Relaxed structures: Mg3Ga2O6

Biaxial strain was applied to Mg3Ga2O6 in the (0001) plane. Positive strain is tensile. Indices refer to the conventional cell of the ordered crystal (R3m). The atoms and the rest of the lattice relaxed, so that the only stress is the imposed one.

Mg3Ga2O6 (R3m), -0.8% biaxial strain in the (0001) plane, relaxed in r2SCAN:
{"group": "R3m", "cell": {"a": 3.19, "c": 40.919}, "sites": [["Ga", "3a", 0, 0, 0.8637], ["Ga", "3a", 0, 0, 0.9985], ["Mg", "3a", 0, 0, 0.134], ["Mg", "3a", 0, 0, 0.2602], ["Mg", "3a", 0, 0, 0.7367], ["O", "3a", 0, 0, 0.0859], ["O", "3a", 0, 0, 0.1969], ["O", "3a", 0, 0, 0.3083], ["O", "3a", 0, 0, 0.6885], ["O", "3a", 0, 0, 0.8153], ["O", "3a", 0, 0, 0.912]]}

Mg3Ga2O6 (R3m), -0.8% biaxial strain in the (0001) plane, relaxed in PBEsol:
{"group": "R3m", "cell": {"a": 3.202, "c": 40.947}, "sites": [["Ga", "3a", 0, 0, 0.0015], ["Ga", "3a", 0, 0, 0.1363], ["Mg", "3a", 0, 0, 0.2633], ["Mg", "3a", 0, 0, 0.7399], ["Mg", "3a", 0, 0, 0.8659], ["O", "3a", 0, 0, 0.0881], ["O", "3a", 0, 0, 0.1846], ["O", "3a", 0, 0, 0.3116], ["O", "3a", 0, 0, 0.6917], ["O", "3a", 0, 0, 0.8031], ["O", "3a", 0, 0, 0.914]]}

Mg3Ga2O6 (R3m), -1.6% biaxial strain in the (0001) plane, relaxed in r2SCAN:
{"group": "R3m", "cell": {"a": 3.164, "c": 41.162}, "sites": [["Ga", "3a", 0, 0, 0.8637], ["Ga", "3a", 0, 0, 0.9985], ["Mg", "3a", 0, 0, 0.1337], ["Mg", "3a", 0, 0, 0.2604], ["Mg", "3a", 0, 0, 0.7365], ["O", "3a", 0, 0, 0.086], ["O", "3a", 0, 0, 0.197], ["O", "3a", 0, 0, 0.3083], ["O", "3a", 0, 0, 0.6886], ["O", "3a", 0, 0, 0.8155], ["O", "3a", 0, 0, 0.9119]]}

Mg3Ga2O6 (R3m), -1.6% biaxial strain in the (0001) plane, relaxed in PBEsol:
{"group": "R3m", "cell": {"a": 3.176, "c": 41.196}, "sites": [["Ga", "3a", 0, 0, 0.0016], ["Ga", "3a", 0, 0, 0.1363], ["Mg", "3a", 0, 0, 0.2635], ["Mg", "3a", 0, 0, 0.7396], ["Mg", "3a", 0, 0, 0.8662], ["O", "3a", 0, 0, 0.0881], ["O", "3a", 0, 0, 0.1845], ["O", "3a", 0, 0, 0.3115], ["O", "3a", 0, 0, 0.6917], ["O", "3a", 0, 0, 0.803], ["O", "3a", 0, 0, 0.914]]}

Mg3Ga2O6 (R3m), -2.4% biaxial strain in the (0001) plane, relaxed in r2SCAN:
{"group": "R3m", "cell": {"a": 3.138, "c": 41.404}, "sites": [["Ga", "3a", 0, 0, 0.8637], ["Ga", "3a", 0, 0, 0.9985], ["Mg", "3a", 0, 0, 0.1335], ["Mg", "3a", 0, 0, 0.2607], ["Mg", "3a", 0, 0, 0.7362], ["O", "3a", 0, 0, 0.086], ["O", "3a", 0, 0, 0.1971], ["O", "3a", 0, 0, 0.3083], ["O", "3a", 0, 0, 0.6886], ["O", "3a", 0, 0, 0.8156], ["O", "3a", 0, 0, 0.9119]]}

Mg3Ga2O6 (R3m), -2.4% biaxial strain in the (0001) plane, relaxed in PBEsol:
{"group": "R3m", "cell": {"a": 3.15, "c": 41.445}, "sites": [["Ga", "3a", 0, 0, 0.0016], ["Ga", "3a", 0, 0, 0.1363], ["Mg", "3a", 0, 0, 0.2638], ["Mg", "3a", 0, 0, 0.7394], ["Mg", "3a", 0, 0, 0.8664], ["O", "3a", 0, 0, 0.0881], ["O", "3a", 0, 0, 0.1844], ["O", "3a", 0, 0, 0.3114], ["O", "3a", 0, 0, 0.6917], ["O", "3a", 0, 0, 0.8029], ["O", "3a", 0, 0, 0.914]]}

Mg3Ga2O6 (R3m), -2.4% biaxial strain in the (0001) plane, other dimensions held, relaxed in r2SCAN:
{"group": "R3m", "cell": {"a": 3.138, "c": 40.673}, "sites": [["Ga", "3a", 0, 0, 0.8637], ["Ga", "3a", 0, 0, 0.9985], ["Mg", "3a", 0, 0, 0.1336], ["Mg", "3a", 0, 0, 0.2605], ["Mg", "3a", 0, 0, 0.7365], ["O", "3a", 0, 0, 0.0859], ["O", "3a", 0, 0, 0.1969], ["O", "3a", 0, 0, 0.3083], ["O", "3a", 0, 0, 0.6887], ["O", "3a", 0, 0, 0.8153], ["O", "3a", 0, 0, 0.9121]]}

Mg3Ga2O6 (R3m), -2.4% biaxial strain in the (0001) plane, other dimensions held, relaxed in PBEsol:
{"group": "R3m", "cell": {"a": 3.15, "c": 40.694}, "sites": [["Ga", "3a", 0, 0, 0.0015], ["Ga", "3a", 0, 0, 0.1363], ["Mg", "3a", 0, 0, 0.2634], ["Mg", "3a", 0, 0, 0.7396], ["Mg", "3a", 0, 0, 0.8663], ["O", "3a", 0, 0, 0.088], ["O", "3a", 0, 0, 0.1847], ["O", "3a", 0, 0, 0.3114], ["O", "3a", 0, 0, 0.6917], ["O", "3a", 0, 0, 0.8031], ["O", "3a", 0, 0, 0.9141]]}
